Relaxed structures from a DFT study of F on N's site in GaN (P63mc); neutral, F relaxed off the site, like an interstitial beside a vacancy

They can include metastable forms, forms that only their symmetry keeps from distorting, and reference structures, such as a clean host or a free molecule. Many lattices were held, and may come from another functional.

A supercell with the defect (1 F, 36 Ga and 35 N atoms), relaxed in r2SCAN:
72
Lattice="9.567 0 0 4.7835 8.2853 0 0 0 10.3854" pbc="T T T"
Ga 4.778 4.618 0.005
Ga 7.973 4.596 0.02
Ga 11.157 4.596 0.034
Ga 6.4 7.364 0.007
Ga 9.576 7.362 0.005
Ga 12.758 7.387 0.034
F 9.751 0.985 1.358
N 3.18 1.836 1.939
N 6.356 1.862 1.942
N 4.743 4.613 1.956
N 7.956 4.592 1.961
N 11.093 4.562 1.98
N 6.429 7.301 1.974
N 9.57 7.359 1.957
N 12.736 7.422 1.995
Ga 1.72 0.822 2.642
Ga 4.798 0.909 2.585
Ga 7.995 1.059 2.65
Ga 9.466 3.491 2.649
Ga 3.145 3.688 2.592
Ga 6.352 3.705 2.588
Ga 8.01 6.395 2.608
Ga 11.157 6.429 2.599
Ga 4.766 6.461 2.589
N 4.782 0.923 4.538
N 3.183 3.692 4.547
N 6.369 3.696 4.548
N 4.78 6.447 4.546
N 1.59 0.92 4.561
N 7.962 0.924 4.607
N 9.562 3.716 4.633
N 7.982 6.449 4.561
N 11.161 6.45 4.554
Ga 3.204 1.86 5.178
Ga 6.361 1.86 5.19
Ga 9.558 1.867 5.194
Ga 4.776 4.611 5.19
Ga 7.962 4.615 5.206
Ga 11.16 4.62 5.197
Ga 6.377 7.343 5.184
Ga 9.573 7.368 5.197
Ga 12.752 7.359 5.185
N 3.209 1.852 7.12
N 6.359 1.854 7.138
N 6.379 7.339 7.129
N 12.752 7.347 7.141
N 9.572 1.832 7.167
N 4.776 4.609 7.151
N 7.955 4.605 7.16
N 11.169 4.61 7.157
N 9.569 7.362 7.156
Ga 1.638 0.895 7.708
Ga 7.937 0.902 7.727
Ga 9.565 3.705 7.746
Ga 4.784 0.918 7.788
Ga 3.187 3.687 7.792
Ga 6.365 3.689 7.796
Ga 4.779 6.447 7.799
Ga 7.975 6.44 7.797
Ga 11.164 6.442 7.809
N 1.67 0.893 9.641
N 4.796 0.919 9.742
N 7.942 0.915 9.681
N 3.188 3.687 9.748
N 6.373 3.694 9.748
N 9.571 3.686 9.726
N 7.989 6.434 9.748
N 11.174 6.439 9.766
N 4.788 6.466 9.759
Ga 9.595 1.809 10.009
Ga 3.203 1.844 10.36
Ga 6.381 1.855 10.375

A supercell with the defect (1 F, 96 Ga and 95 N atoms), relaxed in r2SCAN:
192
Lattice="12.756 0 0 6.378 11.047 0 0 0 15.5782" pbc="T T T"
Ga 4.776 4.605 0.003
Ga 7.964 4.609 0
Ga 11.153 4.598 0.02
Ga 14.341 4.588 0.032
Ga 6.376 7.376 0.004
Ga 9.575 7.354 0.001
Ga 12.759 7.358 0.006
Ga 15.943 7.366 0.012
Ga 14.359 10.128 0.003
Ga 17.546 10.151 0.036
F 13.029 1.035 1.388
N 3.194 1.83 1.935
N 9.531 1.868 1.944
N 6.375 1.845 1.952
N 14.271 4.539 1.98
N 4.748 4.598 1.959
N 7.937 4.616 1.954
N 11.122 4.628 1.959
N 9.571 7.338 1.954
N 6.359 7.38 1.959
N 12.755 7.36 1.96
N 15.928 7.368 1.966
N 8.038 10.043 1.965
N 11.177 10.116 1.957
N 14.356 10.131 1.958
N 17.544 10.218 1.995
Ga 1.769 0.785 2.648
Ga 4.807 0.911 2.591
Ga 7.972 0.922 2.596
Ga 3.142 3.678 2.599
Ga 6.354 3.687 2.594
Ga 9.538 3.707 2.593
Ga 4.768 6.446 2.595
Ga 11.166 6.433 2.604
Ga 14.329 6.406 2.599
Ga 7.958 6.455 2.594
Ga 9.612 9.149 2.607
Ga 6.368 9.229 2.596
Ga 12.775 9.197 2.598
Ga 15.963 9.233 2.601
Ga 11.195 1.113 2.654
Ga 12.612 3.505 2.652
N 4.776 0.921 4.548
N 6.367 3.685 4.55
N 1.585 0.917 4.552
N 7.966 0.925 4.554
N 11.146 0.924 4.611
N 3.177 3.681 4.555
N 9.555 3.691 4.556
N 12.744 3.715 4.629
N 4.778 6.445 4.551
N 14.349 6.447 4.555
N 7.967 6.45 4.552
N 11.157 6.452 4.562
N 6.374 9.21 4.556
N 9.572 9.203 4.562
N 12.759 9.207 4.554
N 15.944 9.209 4.557
Ga 3.191 1.85 5.201
Ga 6.373 1.845 5.189
Ga 9.551 1.854 5.21
Ga 12.74 1.864 5.202
Ga 4.774 4.606 5.189
Ga 7.961 4.609 5.19
Ga 11.146 4.616 5.214
Ga 14.341 4.613 5.204
Ga 6.371 7.366 5.189
Ga 9.564 7.361 5.199
Ga 12.755 7.365 5.196
Ga 15.94 7.369 5.188
Ga 7.969 10.109 5.204
Ga 11.167 10.125 5.194
Ga 14.352 10.13 5.193
Ga 17.534 10.129 5.198
N 6.374 1.843 7.145
N 4.78 4.605 7.146
N 7.963 4.606 7.148
N 6.373 7.363 7.146
N 15.942 7.366 7.147
N 11.163 10.125 7.148
N 14.348 10.128 7.15
N 3.186 1.84 7.151
N 9.558 1.847 7.163
N 12.759 1.839 7.162
N 11.148 4.608 7.17
N 14.352 4.608 7.163
N 9.562 7.363 7.154
N 12.754 7.365 7.153
N 7.972 10.125 7.153
N 17.536 10.124 7.157
Ga 1.592 0.919 7.792
Ga 4.785 0.918 7.784
Ga 7.966 0.92 7.789
Ga 11.158 0.921 7.785
Ga 3.188 3.687 7.786
Ga 6.372 3.684 7.786
Ga 9.555 3.688 7.794
Ga 12.753 3.686 7.785
Ga 4.779 6.445 7.788
Ga 7.966 6.445 7.79
Ga 11.159 6.448 7.795
Ga 14.35 6.448 7.792
Ga 6.373 9.202 7.785
Ga 9.57 9.203 7.786
Ga 12.757 9.205 7.79
Ga 15.941 9.204 7.788
N 1.6 0.918 9.749
N 4.792 0.917 9.736
N 7.969 0.918 9.743
N 11.16 0.921 9.746
N 3.193 3.687 9.739
N 6.376 3.684 9.744
N 9.561 3.688 9.748
N 12.756 3.684 9.747
N 4.783 6.446 9.746
N 7.971 6.446 9.747
N 11.164 6.449 9.749
N 14.352 6.449 9.749
N 6.378 9.201 9.738
N 9.575 9.202 9.739
N 12.76 9.205 9.747
N 15.943 9.204 9.744
Ga 3.204 1.847 10.362
Ga 6.38 1.843 10.382
Ga 9.56 1.845 10.371
Ga 12.756 1.842 10.373
Ga 4.785 4.607 10.385
Ga 7.968 4.607 10.387
Ga 11.158 4.606 10.375
Ga 14.355 4.607 10.375
Ga 6.377 7.365 10.389
Ga 9.568 7.363 10.385
Ga 12.759 7.366 10.39
Ga 15.945 7.366 10.391
Ga 7.976 10.112 10.365
Ga 11.166 10.125 10.381
Ga 14.353 10.126 10.387
Ga 17.54 10.12 10.372
N 6.383 1.843 12.338
N 9.555 1.848 12.323
N 12.762 1.834 12.343
N 3.218 1.85 12.31
N 4.783 4.606 12.342
N 7.968 4.606 12.342
N 11.156 4.604 12.331
N 14.357 4.606 12.332
N 6.376 7.367 12.346
N 9.569 7.357 12.34
N 12.76 7.36 12.346
N 15.944 7.364 12.349
N 7.98 10.098 12.313
N 11.167 10.122 12.338
N 14.356 10.124 12.344
N 17.54 10.112 12.326
Ga 1.643 0.894 12.89
Ga 11.133 0.904 12.926
Ga 12.756 3.703 12.939
Ga 4.796 0.916 12.974
Ga 7.972 0.919 12.979
Ga 3.19 3.683 12.977
Ga 6.376 3.683 12.982
Ga 9.562 3.685 12.977
Ga 4.784 6.445 12.988
Ga 7.971 6.446 12.984
Ga 11.163 6.442 12.983
Ga 14.354 6.441 12.992
Ga 6.379 9.208 12.986
Ga 9.576 9.195 12.977
Ga 12.762 9.202 12.984
Ga 15.949 9.203 12.993
N 1.668 0.888 14.824
N 4.8 0.913 14.931
N 7.978 0.921 14.933
N 11.138 0.919 14.883
N 3.182 3.68 14.936
N 6.372 3.684 14.937
N 9.562 3.69 14.931
N 12.753 3.683 14.917
N 4.783 6.447 14.943
N 11.17 6.433 14.936
N 14.353 6.429 14.95
N 7.97 6.451 14.939
N 6.382 9.225 14.947
N 9.585 9.193 14.931
N 12.769 9.199 14.939
N 15.96 9.211 14.951
Ga 12.79 1.807 15.217
Ga 3.205 1.836 15.546
Ga 6.386 1.843 15.574
Ga 9.565 1.853 15.573
Ga 7.996 10.119 15.574
Ga 11.174 10.118 15.576

A supercell with the defect (1 F, 36 Ga and 35 N atoms), relaxed in HSE06 with r2SCAN's correction to the forces for the k-mesh:
72
Lattice="9.5511 0 0 4.7755 8.2715 0 0 0 10.3603" pbc="T T T"
Ga 4.77 4.609 0.005
Ga 7.96 4.588 0.017
Ga 11.138 4.588 0.031
Ga 9.559 7.349 0.004
Ga 6.389 7.352 0.004
Ga 12.737 7.374 0.032
F 9.741 0.993 1.36
N 3.174 1.832 1.936
N 6.345 1.858 1.938
N 4.737 4.603 1.953
N 7.942 4.588 1.955
N 11.079 4.557 1.975
N 6.418 7.29 1.97
N 9.554 7.348 1.953
N 12.716 7.407 1.989
Ga 1.722 0.817 2.637
Ga 4.79 0.909 2.577
Ga 7.974 1.051 2.646
Ga 9.452 3.497 2.643
Ga 3.141 3.681 2.586
Ga 6.344 3.697 2.581
Ga 4.76 6.449 2.582
Ga 7.996 6.386 2.599
Ga 11.139 6.419 2.591
N 4.774 0.922 4.528
N 3.178 3.686 4.537
N 6.359 3.689 4.539
N 4.772 6.437 4.536
N 7.968 6.438 4.55
N 11.142 6.44 4.544
N 1.589 0.917 4.55
N 7.947 0.922 4.598
N 9.546 3.711 4.625
Ga 3.198 1.857 5.166
Ga 6.35 1.857 5.178
Ga 9.542 1.862 5.176
Ga 4.768 4.603 5.177
Ga 7.948 4.608 5.193
Ga 11.141 4.612 5.184
Ga 6.366 7.33 5.172
Ga 12.73 7.346 5.173
Ga 9.556 7.355 5.184
N 3.203 1.849 7.105
N 9.556 1.829 7.148
N 6.348 1.85 7.123
N 4.768 4.601 7.135
N 7.942 4.597 7.144
N 11.151 4.603 7.14
N 6.368 7.327 7.113
N 12.73 7.334 7.125
N 9.553 7.35 7.139
Ga 1.634 0.894 7.688
Ga 7.925 0.901 7.706
Ga 9.55 3.699 7.724
Ga 4.776 0.916 7.768
Ga 3.181 3.681 7.772
Ga 6.355 3.682 7.776
Ga 4.771 6.436 7.779
Ga 7.961 6.429 7.777
Ga 11.145 6.431 7.789
N 1.665 0.893 9.617
N 4.788 0.918 9.72
N 7.93 0.914 9.657
N 3.183 3.681 9.726
N 6.363 3.687 9.725
N 9.555 3.678 9.701
N 7.975 6.423 9.725
N 11.155 6.429 9.743
N 4.78 6.454 9.736
Ga 9.578 1.806 9.984
Ga 3.197 1.84 10.334
Ga 6.371 1.85 10.349

A supercell with the defect (1 F, 36 Ga and 35 N atoms), relaxed in PBEsol with r2SCAN's correction to the forces for the k-mesh:
72
Lattice="9.5416 0 0 4.7708 8.2633 0 0 0 10.3637" pbc="T T T"
Ga 4.769 4.607 0.006
Ga 7.953 4.587 0.021
Ga 11.131 4.587 0.03
Ga 9.549 7.344 0.006
Ga 6.38 7.351 0.013
Ga 12.723 7.366 0.03
F 9.662 0.965 1.355
N 3.174 1.835 1.936
N 6.346 1.851 1.937
N 4.744 4.598 1.952
N 7.949 4.573 1.958
N 11.077 4.554 1.972
N 6.408 7.299 1.975
N 9.543 7.339 1.953
N 12.695 7.379 1.988
Ga 1.69 0.853 2.641
Ga 4.78 0.906 2.58
Ga 7.949 1.008 2.645
Ga 9.477 3.481 2.634
Ga 3.148 3.68 2.587
Ga 6.348 3.691 2.584
Ga 4.76 6.442 2.584
Ga 7.984 6.382 2.601
Ga 11.121 6.404 2.595
N 4.772 0.92 4.528
N 3.179 3.683 4.537
N 6.357 3.685 4.538
N 4.77 6.43 4.536
N 7.962 6.431 4.55
N 11.131 6.433 4.545
N 1.591 0.918 4.563
N 7.945 0.92 4.592
N 9.54 3.704 4.617
Ga 3.198 1.856 5.17
Ga 6.346 1.856 5.179
Ga 9.537 1.861 5.182
Ga 4.768 4.599 5.18
Ga 7.945 4.602 5.192
Ga 11.133 4.606 5.186
Ga 6.363 7.324 5.175
Ga 9.547 7.349 5.188
Ga 12.721 7.335 5.176
N 3.2 1.848 7.109
N 6.341 1.849 7.121
N 4.765 4.597 7.136
N 7.935 4.594 7.142
N 11.141 4.598 7.14
N 6.362 7.321 7.117
N 9.543 7.344 7.141
N 12.718 7.326 7.124
N 9.544 1.828 7.151
Ga 1.631 0.895 7.696
Ga 7.915 0.899 7.707
Ga 9.54 3.697 7.727
Ga 4.77 0.916 7.773
Ga 3.18 3.678 7.776
Ga 6.351 3.679 7.779
Ga 4.767 6.43 7.784
Ga 7.952 6.424 7.783
Ga 11.133 6.425 7.791
N 1.659 0.898 9.628
N 4.781 0.919 9.723
N 7.916 0.912 9.654
N 3.182 3.68 9.727
N 6.359 3.685 9.727
N 9.546 3.686 9.702
N 4.776 6.45 9.74
N 7.964 6.421 9.73
N 11.142 6.425 9.742
Ga 9.561 1.814 9.988
Ga 3.193 1.843 10.342
Ga 6.364 1.849 10.351
